Relaxed structures: BaIrRhP2

In BaIrRhP2, every Ir atom was replaced by Co or Au. Each began in the structure of BaIrRhP2, and the atoms and the lattice relaxed within its symmetry.

BaIrRhP2 (I-4m2), relaxed in PBEsol (VASP):
{"group": "I-4m2", "cell": {"a": 3.919, "c": 12.554}, "sites": [["Ba", "2a", 0, 0, 0], ["Ir", "2d", 0, 0.5, 0.75], ["P", "4e", 0, 0, 0.3528], ["Rh", "2c", 0, 0.5, 0.25]]}

BaIrRhP2 (I-4m2), relaxed in optB88-vdW (SIESTA):
{"group": "I-4m2", "cell": {"a": 4.0, "c": 12.613}, "sites": [["Ba", "2a", 0, 0, 0], ["Ir", "2d", 0, 0.5, 0.75], ["P", "4e", 0, 0, 0.3539], ["Rh", "2c", 0, 0.5, 0.25]]}

BaCoRhP2 (I-4m2), relaxed in PBEsol (VASP):
{"group": "I-4m2", "cell": {"a": 3.8, "c": 12.557}, "sites": [["Ba", "2a", 0, 0, 0], ["Co", "2d", 0, 0.5, 0.75], ["P", "4e", 0, 0, 0.3493], ["Rh", "2c", 0, 0.5, 0.25]]}

BaAuRhP2 (I-4m2), unstable to distortion according to a learned potential, relaxed in r2SCAN (VASP):
{"group": "I-4m2", "cell": {"a": 4.21, "c": 12.087}, "sites": [["Au", "2d", 0, 0.5, 0.75], ["Ba", "2a", 0, 0, 0], ["P", "4e", 0, 0, 0.3515], ["Rh", "2c", 0, 0.5, 0.25]]}

BaAuRhP2 (I-4m2), unstable to distortion according to a learned potential, relaxed in optB88-vdW (SIESTA):
{"group": "I-4m2", "cell": {"a": 4.289, "c": 11.725}, "sites": [["Au", "2d", 0, 0.5, 0.75], ["Ba", "2a", 0, 0, 0], ["P", "4e", 0, 0, 0.3582], ["Rh", "2c", 0, 0.5, 0.25]]}
